Tetragonal VRh3Ga2 from first principles

The starting structure is a calculated one from the Alexandria database (agm003437988).

The geometry is from r2SCAN (our DFT code, 500 eV cutoff) under symmetry constraints. Single-point runs followed with the hybrid HSE06 (our DFT code). Values from PBEsol (our DFT code) and the machine-learned potential SevenNet-l3i5 follow a separate relaxation.

Computing times, on virtual CPUs of a shared AMD EPYC server
Method | k-points | One run
r2SCAN (our DFT code) | 14×14×4 | 72 s on 1 CPU
r2SCAN (VASP) | 14×14×4 | not given
PBEsol (our DFT code) | 14×14×4 | 48 s on 1 CPU
r2SCAN+SOC (our DFT code) | 14×14×4 | 64 s on 2 CPUs
HSE06 (our DFT code) | 13×13×4 | 38 s on 8 CPUs
HSE12s (our DFT code) | 13×13×4 | 49 s on 8 CPUs
SevenNet-l3i5 | n/a | under 1 s on 1 CPU
One run is the wall time to compute the 6-atom cell from scratch, at fixed geometry with those k-points, plus any analysis of its bands, orbitals and charges, which differs between methods.

HSE06 tends to make a metal's bands too wide and its moments too large, so a GGA is often nearer to measurement. The density of states is a broadened average over interpolated bands, and can be 20% or more from the value at the Fermi level itself.

The crystal is tetragonal (P4/mmm). Its primitive cell in extended XYZ format, in Å:
6
Lattice="2.8551 0 0 0 2.8551 0 0 0 9.9332" pbc="T T T"
V 0 0 0
Ga 0 0 3.343
Ga 0 0 6.59
Rh 1.428 1.428 4.967
Rh 1.428 1.428 1.733
Rh 1.428 1.428 8.2

Property | r2SCAN | HSE06 | PBEsol | SevenNet-l3i5
Formation energy (eV/atom) | −0.619 | n/a | −0.595 | −0.603
Volume per atom (Å³) | 13.50 | n/a | 13.34 | 14.10
Bulk modulus (GPa) | n/a | n/a | 229 | 198
Density of states at E_F (states/eV per atom) | 0.46 | 0.33 | 0.50 | n/a
Shear modulus (GPa) | n/a | n/a | 99 | 43
Debye temperature from elasticity (K) | n/a | n/a | 434 | 294
Highest phonon at Γ (cm⁻¹) | n/a | n/a | 298 | 270

It has no band gap in r2SCAN, and the states at the Fermi level are mainly V d and Rh d. It has none in HSE06 or HSE12s either.

At 0 K, PBEsol finds no imaginary vibration at the zone centre, though SevenNet-l3i5 finds it unstable, with imaginary vibration in a supercell of 24 atoms (down to 54i cm⁻¹).